Relaxed structures: MgCrSi4O10

In MgCrSi4O10, every Mg atom was replaced by Zn, Sr or Cd. Each began in the structure of MgCrSi4O10, and the atoms and the lattice relaxed within its symmetry.

MgCrSi4O10 (P4/ncc), spin-polarized, relaxed in PBEsol:
{"group": "P4/ncc", "origin": 2, "cell": {"a": 7.224, "c": 14.762}, "sites": [["Cr", "4c", 0.25, 0.25, 0.4298], ["Mg", "4b", 0.25, 0.75, 0], ["O", "8f", 0.055, 0.555, 0.75], ["O", "16g", 0.0029, 0.693, 0.3771], ["O", "16g", 0.0141, 0.666, 0.5744], ["Si", "16g", 0.0096, 0.5853, 0.8561]]}

MgCrSi4O10 (P4/ncc), spin-polarized, relaxed in r2SCAN:
{"group": "P4/ncc", "origin": 2, "cell": {"a": 7.227, "c": 14.731}, "sites": [["Cr", "4c", 0.25, 0.25, 0.4303], ["Mg", "4b", 0.25, 0.75, 0], ["O", "8f", 0.0575, 0.5575, 0.75], ["O", "16g", 0.0004, 0.6913, 0.3758], ["O", "16g", 0.0169, 0.6648, 0.5747], ["Si", "16g", 0.0101, 0.5881, 0.8557]]}

MgCrSi4O10 (P4/ncc), spin-polarized, relaxed in HSE06:
{"group": "P4/ncc", "origin": 2, "cell": {"a": 7.238, "c": 14.782}, "sites": [["Cr", "4c", 0.25, 0.25, 0.4297], ["Mg", "4b", 0.25, 0.75, 0], ["O", "8f", 0.0581, 0.5581, 0.75], ["O", "16g", 0.0007, 0.1908, 0.125], ["O", "16g", 0.018, 0.6643, 0.5754], ["Si", "16g", 0.0103, 0.5892, 0.8552]]}

MgCrSi4O10 (P4/ncc), spin-polarized, relaxed in HISS:
{"group": "P4/ncc", "origin": 2, "cell": {"a": 7.22, "c": 14.698}, "sites": [["Cr", "4c", 0.25, 0.25, 0.4308], ["Mg", "4b", 0.25, 0.75, 0], ["O", "8f", 0.0584, 0.5584, 0.75], ["O", "16g", 0.0017, 0.1906, 0.1253], ["O", "16g", 0.0186, 0.6639, 0.5753], ["Si", "16g", 0.0104, 0.5897, 0.8554]]}

ZnCrSi4O10 (P4/ncc), spin-polarized, relaxed in PBEsol:
{"group": "P4/ncc", "origin": 2, "cell": {"a": 7.208, "c": 14.794}, "sites": [["Cr", "4c", 0.25, 0.25, 0.4319], ["O", "8f", 0.0619, 0.5619, 0.75], ["O", "16g", 0.0006, 0.6883, 0.3753], ["O", "16g", 0.0175, 0.6686, 0.574], ["Si", "16g", 0.0131, 0.5905, 0.8557], ["Zn", "4b", 0.25, 0.75, 0]]}

ZnCrSi4O10 (P4/ncc), spin-polarized, relaxed in r2SCAN:
{"group": "P4/ncc", "origin": 2, "cell": {"a": 7.216, "c": 14.765}, "sites": [["Cr", "4c", 0.25, 0.25, 0.432], ["O", "8f", 0.0632, 0.5632, 0.75], ["O", "16g", 0.0015, 0.1874, 0.1258], ["O", "16g", 0.0197, 0.6668, 0.5744], ["Si", "16g", 0.0129, 0.5925, 0.8552], ["Zn", "4b", 0.25, 0.75, 0]]}

ZnCrSi4O10 (P4/ncc), spin-polarized, relaxed in HSE06:
{"group": "P4/ncc", "origin": 2, "cell": {"a": 7.232, "c": 14.838}, "sites": [["Cr", "4c", 0.25, 0.25, 0.431], ["O", "8f", 0.0632, 0.5632, 0.75], ["O", "16g", 0.0027, 0.1872, 0.1267], ["O", "16g", 0.0206, 0.666, 0.5755], ["Si", "16g", 0.0128, 0.5934, 0.8546], ["Zn", "4b", 0.25, 0.75, 0]]}

ZnCrSi4O10 (P4/ncc), spin-polarized, relaxed in HISS:
{"group": "P4/ncc", "origin": 2, "cell": {"a": 7.208, "c": 14.751}, "sites": [["Cr", "4c", 0.25, 0.25, 0.4324], ["O", "8f", 0.0639, 0.5639, 0.75], ["O", "16g", 0.0037, 0.1866, 0.1269], ["O", "16g", 0.022, 0.6663, 0.5752], ["Si", "16g", 0.0133, 0.5942, 0.8548], ["Zn", "4b", 0.25, 0.75, 0]]}

SrCrSi4O10 (P4/ncc), spin-polarized, relaxed in PBEsol:
{"group": "P4/ncc", "origin": 2, "cell": {"a": 7.441, "c": 15.655}, "sites": [["Cr", "4c", 0.25, 0.25, 0.4141], ["O", "8f", 0.0366, 0.5366, 0.75], ["O", "16g", 0.0006, 0.7108, 0.3698], ["O", "16g", 0.011, 0.136, 0.9145], ["Si", "16g", 0.0074, 0.0722, 0.6503], ["Sr", "4b", 0.25, 0.75, 0]]}

SrCrSi4O10 (P4/ncc), spin-polarized, relaxed in r2SCAN:
{"group": "P4/ncc", "origin": 2, "cell": {"a": 7.459, "c": 15.626}, "sites": [["Cr", "4c", 0.25, 0.25, 0.4139], ["O", "8f", 0.0365, 0.5365, 0.75], ["O", "16g", 0.0014, 0.2115, 0.1314], ["O", "16g", 0.0111, 0.1322, 0.9141], ["Si", "16g", 0.0088, 0.0728, 0.6507], ["Sr", "4b", 0.25, 0.75, 0]]}

SrCrSi4O10 (P4/ncc), spin-polarized, relaxed in HSE06:
{"group": "P4/ncc", "origin": 2, "cell": {"a": 7.465, "c": 15.722}, "sites": [["Cr", "4c", 0.25, 0.25, 0.4128], ["O", "8f", 0.0373, 0.5373, 0.75], ["O", "16g", 0.0022, 0.2106, 0.1324], ["O", "16g", 0.0096, 0.1326, 0.913], ["Si", "16g", 0.0082, 0.0739, 0.6514], ["Sr", "4b", 0.25, 0.75, 0]]}

SrCrSi4O10 (P4/ncc), spin-polarized, relaxed in HISS:
{"group": "P4/ncc", "origin": 2, "cell": {"a": 7.451, "c": 15.612}, "sites": [["Cr", "4c", 0.25, 0.25, 0.4139], ["O", "8f", 0.037, 0.537, 0.75], ["O", "16g", 0.0032, 0.2108, 0.1325], ["O", "16g", 0.0094, 0.1317, 0.9132], ["Si", "16g", 0.0086, 0.074, 0.6511], ["Sr", "4b", 0.25, 0.75, 0]]}

CdCrSi4O10 (P4/ncc), spin-polarized, relaxed in r2SCAN:
{"group": "P4/ncc", "origin": 2, "cell": {"a": 7.341, "c": 15.115}, "sites": [["Cd", "4b", 0.25, 0.75, 0], ["Cr", "4c", 0.25, 0.25, 0.4233], ["O", "8f", 0.05, 0.55, 0.75], ["O", "16g", 0.0013, 0.1985, 0.1277], ["O", "16g", 0.0049, 0.6527, 0.5805], ["Si", "16g", 0.0028, 0.5833, 0.8528]]}

CdCrSi4O10 (P4/ncc), spin-polarized, relaxed in HSE06:
{"group": "P4/ncc", "origin": 2, "cell": {"a": 7.347, "c": 15.223}, "sites": [["Cd", "4b", 0.25, 0.75, 0], ["Cr", "4c", 0.25, 0.25, 0.4221], ["O", "8f", 0.0511, 0.5511, 0.75], ["O", "16g", 0.0025, 0.1975, 0.129], ["O", "16g", 0.0067, 0.6528, 0.5817], ["Si", "16g", 0.0034, 0.5848, 0.8519]]}

CdCrSi4O10 (P4/ncc), spin-polarized, relaxed in HISS:
{"group": "P4/ncc", "origin": 2, "cell": {"a": 7.327, "c": 15.121}, "sites": [["Cd", "4b", 0.25, 0.75, 0], ["Cr", "4c", 0.25, 0.25, 0.4234], ["O", "8f", 0.0512, 0.5512, 0.75], ["O", "16g", 0.0033, 0.1974, 0.1291], ["O", "16g", 0.0076, 0.6527, 0.5814], ["Si", "16g", 0.0035, 0.5852, 0.8522]]}

CdCrSi4O10 (P4/ncc), held on the lattice of MgCrSi4O10, spin-polarized, relaxed in PBEsol:
{"group": "P4/ncc", "origin": 2, "cell": {"a": 7.224, "c": 14.761}, "sites": [["Cd", "4b", 0.25, 0.75, 0], ["Cr", "4c", 0.25, 0.25, 0.4278], ["O", "8f", 0.0501, 0.5501, 0.75], ["O", "16g", 0.0023, 0.6577, 0.577], ["O", "16g", 0.0031, 0.6988, 0.3758], ["Si", "16g", 0.0044, 0.5804, 0.8551]]}

CdCrSi4O10 (P4/ncc), held on the lattice of MgCrSi4O10, spin-polarized, relaxed in r2SCAN:
{"group": "P4/ncc", "origin": 2, "cell": {"a": 7.227, "c": 14.731}, "sites": [["Cd", "4b", 0.25, 0.75, 0], ["Cr", "4c", 0.25, 0.25, 0.4277], ["O", "8f", 0.0505, 0.5505, 0.75], ["O", "16g", 0.0014, 0.6987, 0.3749], ["O", "16g", 0.0033, 0.6552, 0.5775], ["Si", "16g", 0.0037, 0.5815, 0.8548]]}

CdCrSi4O10 (P4/ncc), held on the lattice of MgCrSi4O10, spin-polarized, relaxed in HSE06:
{"group": "P4/ncc", "origin": 2, "cell": {"a": 7.238, "c": 14.785}, "sites": [["Cd", "4b", 0.25, 0.75, 0], ["Cr", "4c", 0.25, 0.25, 0.4269], ["O", "8f", 0.051, 0.551, 0.75], ["O", "16g", 0.0002, 0.6981, 0.3742], ["O", "16g", 0.0045, 0.6553, 0.5783], ["Si", "16g", 0.004, 0.5825, 0.8543]]}

CdCrSi4O10 (P4/ncc), held on the lattice of MgCrSi4O10, spin-polarized, relaxed in HISS:
{"group": "P4/ncc", "origin": 2, "cell": {"a": 7.22, "c": 14.7}, "sites": [["Cd", "4b", 0.25, 0.75, 0], ["Cr", "4c", 0.25, 0.25, 0.4284], ["O", "8f", 0.051, 0.551, 0.75], ["O", "16g", 0.0006, 0.198, 0.1259], ["O", "16g", 0.0053, 0.6551, 0.5782], ["Si", "16g", 0.004, 0.5828, 0.8545]]}
